Tetragonal Na2TlTaSe4 from first principles

This crystal was derived from Rb2TlTaSe4 (I-42m) by replacing Rb by Na.

How was it computed?
We optimised the atoms and lattice with plane-wave r2SCAN in our DFT code, keeping the symmetry. We then ran the hybrid HSE06 (VASP) on the result. For comparison we relaxed it with PBEsol (our DFT code) and the machine-learned potential MACE-MPA-0.

Computing times, on virtual CPUs of a shared AMD EPYC server
Method | k-points | One run
r2SCAN (our DFT code) | 5×5×5 | 49 s on 1 CPU
PBEsol (our DFT code) | 5×5×5 | 27 s on 1 CPU
r2SCAN+D3(BJ)-ATM (our DFT code) | 5×5×5 | 22 s on 1 CPU
TM (VASP) | 5×5×5 | not given
HSE06 (VASP) | 3×3×3 | not given
DD-r2SCANH (VASP) | 3×3×3 | not given
MACE-MPA-0 | n/a | under 1 s on 1 CPU
One run is the wall time to compute the 8-atom cell from scratch, at fixed geometry with those k-points, plus any analysis of its bands, orbitals and charges, which differs between methods. One run of DD-r2SCANH (VASP) leaves out the run for its permittivity.

Spin-orbit coupling is left out of the properties listed below, though the crystal holds Tl.

Where are the atoms?
The crystal is tetragonal (I-42m). Its primitive cell in fractional coordinates:
a, b, c = 6.639, 6.639, 6.639 Å; α, β, γ = 112.18°, 112.18°, 104.19°
Se 0.5172 0.1422 0
Se 0.8578 0.8578 0.375
Se 0.1422 0.5172 0
Se 0.4828 0.4828 0.625
Na 0 0.5 0.5
Na 0.5 0 0.5
Ta 0.5 0.5 0
Tl 0 0 0

What does the calculation predict?
Property | Method and value
Band gap (eV) | r2SCAN gives 2.07, HSE06 gives 2.57, PBEsol gives 1.65
Formation energy (eV/atom) | r2SCAN gives −1.012, PBEsol gives −0.796, MACE-MPA-0 gives −0.866
Volume per atom (Å³) | r2SCAN gives 27.98, PBEsol gives 26.64, MACE-MPA-0 gives 28.92
Mean static permittivity | PBEsol gives 18.4
Bulk modulus (GPa) | PBEsol gives 24
Harmonic-mean electron mass (m_e) | r2SCAN gives 1.040, PBEsol gives 0.966

In r2SCAN the gap is direct; the valence edge is mainly Se p; the conduction edge is mainly Ta d.

What is known of its stability?
At 0 K, r2SCAN finds no imaginary vibration at the zone centre, though MACE-MPA-0 finds it unstable, with imaginary vibration at the zone centre (down to 31i cm⁻¹).